Orthorhombic RuLiO3 from first principles

This crystal was built from RuAgO3 (Pmmm) by replacing Ag by Li.

Structure relaxed by r2SCAN in our DFT code. Also run on that structure: RPA@r2SCAN (VASP). Relaxed separately: the hybrid HSE06 (our DFT code) and PBEsol (our DFT code).

Computing times, on virtual CPUs of a shared AMD EPYC server
Method | k-points | One run
r2SCAN (our DFT code) | 12×10×7 | 34 s on 1 CPU
r2SCAN (VASP) | 12×10×7 | not given
PBEsol (our DFT code) | 12×10×7 | 35 s on 1 CPU
r2SCAN+rVV10 (our DFT code) | 12×10×7 | 87 s on 1 CPU
HSE06 (our DFT code) | 10×8×6 | 84 s on 2 CPUs
RPA@r2SCAN (VASP) | n/a | not given
PBEsol+DMFT (w2dynamics) | 14×12×8 | not given
One run is the wall time to compute the 5-atom cell from scratch, at fixed geometry with those k-points, plus any analysis of its bands, orbitals and charges, which differs between methods. The RPA's time for a cell covers about twenty starts of its program, on the primitive cell and several k-meshes, which count as one run. DMFT's k-points and times are for primitive cells, which can have fewer atoms, and one run covers its bands and all the iterations of its loop.

A machine-learned potential finds that this structure, once disturbed, distorts and gains at least 121 meV per atom. The RPA's numerical error is about 5 meV per atom in a crystal with a clear gap and 15 in one without, or at times three times that, so it doesn't resolve smaller differences. HSE06 tends to make a metal's bands too wide and its moments too large, so a GGA is often nearer to measurement. The density of states is a broadened average over interpolated bands, and can be 20% or more from the value at the Fermi level itself.

Property | Method and value
Formation energy (eV/atom) | r2SCAN gives −1.235, HSE06 gives −1.011, PBEsol gives −1.198, RPA@r2SCAN gives −1.110
Volume per atom (Å³) | r2SCAN gives 11.31, HSE06 gives 11.44, PBEsol gives 11.18
Density of states at E_F (states/eV per atom) | r2SCAN gives 0.66, HSE06 gives 0.24, PBEsol gives 0.68
Highest phonon at Γ (cm⁻¹) | PBEsol gives 829

It has no band gap in r2SCAN, and the states at the Fermi level are mainly Ru d and O p. It has none in HSE06 either. Dynamical mean-field theory (PBEsol+DMFT in w2dynamics; U = 4.8 eV and J = 0.62 eV on Ru d; a static U of 8 eV on O p) describes the paramagnet at 600 K. Such results depend on U and J, and some true Mott insulators stay metals. The paramagnet is a metal whose quasiparticles are damped, so its mass enhancement is rough. It has a mass enhancement of 2.3 and unscreened d moments of up to 1.0 μB.

At 0 K, PBEsol finds it unstable against strain.

The crystal is orthorhombic (Pmmm). Its primitive cell in extended XYZ format, in Å:
5
Lattice="3.0645 0 0 0 3.6236 0 0 0 5.0939" pbc="T T T"
O 1.532 0 2.547
O 0 1.812 1.277
O 0 1.812 3.817
Ru 1.532 1.812 2.547
Li 0 0 0